Computed properties of BiSbSe3 (Cm)

This crystal was built from BiSbTe3 (Cm; itself made from Sb2Te3 by substitution) by replacing Te by Se.

The geometry is from PBE+D3(BJ) (VASP, 450 eV cutoff) under symmetry constraints. Single-point runs followed with r2SCAN+rVV10 (VASP). Values from the machine-learned potential PET-OMat-S+D3(BJ) follow a separate relaxation.

Computing times, on virtual CPUs of a shared server
Method | k-points | One run
PBE+D3(BJ) (VASP) | 4×4×2 | 4.4 min on 2 CPUs
r2SCAN+rVV10 (VASP) | 4×4×2 | 9.3 min on 2 CPUs
PET-OMat-S+D3(BJ) | n/a | 1.5 s on 1 CPU
One run is the wall time to compute the 15-atom cell from scratch, at fixed geometry with those k-points, plus any analysis of its bands, orbitals and charges, which differs between methods.

Spin-orbit coupling is left out of the properties listed below, though the crystal holds Bi.

Monoclinic, Cm (No. 8), with a = 7.084 Å, b = 12.264 Å, c = 9.705 Å, β = 104.1°
Sb 4b (0.266, 0.3329, 0.799), 2a (0.068, 0, 0.202)
Se 4b (0.385, 0.1740, 0.634), 4b (0.463, 0.3402, 0.368), 4b (0.166, 0.1665, 0.998), 2a (0.864, 0, 0.635), 2a (0.443, 0, 0.369), 2a (0.666, 0, 0.998)
Bi 4b (0.067, 0.3337, 0.200), 2a (0.267, 0, 0.798)

Bi has 6 Se at 2.88 to 3.04 Å; Sb has 6 Se at 2.75 to 3.05 Å.

At 0 K, PET-OMat-S+D3(BJ) finds no imaginary vibration in a supercell of 60 atoms.

Method | Band gap (eV) | Formation energy (eV/atom) | Volume per atom (Å³) | Bulk modulus (GPa)
PBE+D3(BJ) | 0.00 | −0.336 | 27.26 | n/a
PET-OMat-S+D3(BJ) | n/a | −0.341 | 27.38 | 37
r2SCAN+rVV10 | 0.12 | n/a | n/a | n/a

It has no band gap in PBE+D3(BJ).